Relaxed structures: Sn3Se2S4

Sheets with different numbers of (001) layers were taken from layered Sn3Se2S4, stacked as in the bulk. Indices refer to the conventional cell of the ordered crystal (P-1). On the hexagonal axes of the simpler crystal in which S and Se aren't told apart, (001) is of the type {0001}. Each sheet stands free in vacuum, and its atoms and in-plane lattice relaxed.

Sn3Se2S4 (P-1), relaxed in PBE+D3(BJ) (GPAW):
{"group": "P-1", "cell": {"a": 6.44, "b": 6.44, "c": 6.946, "alpha": 89.88, "beta": 62.57, "gamma": 60.01}, "sites": [["S", "2i", 0.1673, 0.0827, 0.2483], ["S", "2i", 0.4972, 0.5844, 0.7512], ["Se", "2i", 0.1804, 0.2454, 0.7248], ["Sn", "1a", 0, 0, 0], ["Sn", "2i", 0.3407, 0.3296, 0.9992]]}

Sn3Se2S4 (P-1), relaxed in LDA (VASP):
{"group": "P-1", "cell": {"a": 6.396, "b": 6.396, "c": 6.861, "alpha": 89.9, "beta": 62.37, "gamma": 60.02}, "sites": [["S", "2i", 0.1653, 0.0839, 0.2509], ["S", "2i", 0.499, 0.5834, 0.7485], ["Se", "2i", 0.1825, 0.2443, 0.722], ["Sn", "1a", 0, 0, 0], ["Sn", "2i", 0.3406, 0.3297, 0.9993]]}

A sheet of Sn3Se2S4 (P-1), 1 layer, relaxed in PBE+D3(BJ) (GPAW):
9
Lattice="6.426 -0.0005 0 -3.2125 5.5647 0 0 0 16.2455" pbc="T T F"
Se 4.276 0 6.492
S 1.074 1.848 6.655
S -2.138 3.716 6.655
Sn 0 0 8.123
Sn 3.213 1.888 8.123
Sn 0 3.676 8.123
S 5.352 1.848 9.591
S 2.139 3.716 9.591
Se 2.15 0 9.754

A sheet of Sn3Se2S4 (P-1), 2 layers, relaxed in PBE+D3(BJ) (GPAW):
18
Lattice="6.4323 -0.0003 0 -3.2155 5.5706 0 0 0 22.139" pbc="T T F"
Se 4.283 0.002 6.483
S 1.074 1.855 6.645
S -2.14 3.723 6.649
Sn -0.001 0.003 8.114
Sn 3.218 1.896 8.11
Sn 0.002 3.681 8.114
S 5.359 1.849 9.581
S 2.137 3.722 9.58
Se 2.157 0.009 9.736
Se 4.262 3.675 12.403
S 1.059 1.836 12.558
S 1.066 5.533 12.559
Sn 6.417 0.003 14.025
Sn 3.2 1.788 14.029
Sn -0.013 3.681 14.025
S 5.344 1.829 15.493
S -1.09 5.532 15.49
Se 2.135 3.683 15.656

A sheet of Sn3Se2S4 (P-1), 2 layers, relaxed in LDA (VASP):
18
Lattice="6.3803 0.0001 0 -3.1891 5.5257 0 0 0 22.139" pbc="T T F"
Se 1.059 5.518 6.567
S 1.066 1.831 6.724
S -2.121 3.685 6.728
Sn 3.192 1.872 8.176
Sn 0.002 3.643 8.18
Sn 3.19 5.521 8.181
S 5.315 1.826 9.64
S 2.12 3.684 9.639
Se 2.14 0.002 9.793
Se 4.226 3.653 12.346
S 1.051 1.83 12.499
S 1.058 5.496 12.5
Sn 6.364 0.012 13.959
Sn 3.174 1.783 13.963
Sn -0.013 3.66 13.958
S 5.301 1.824 15.415
S -1.081 5.496 15.411
Se 2.118 3.663 15.572
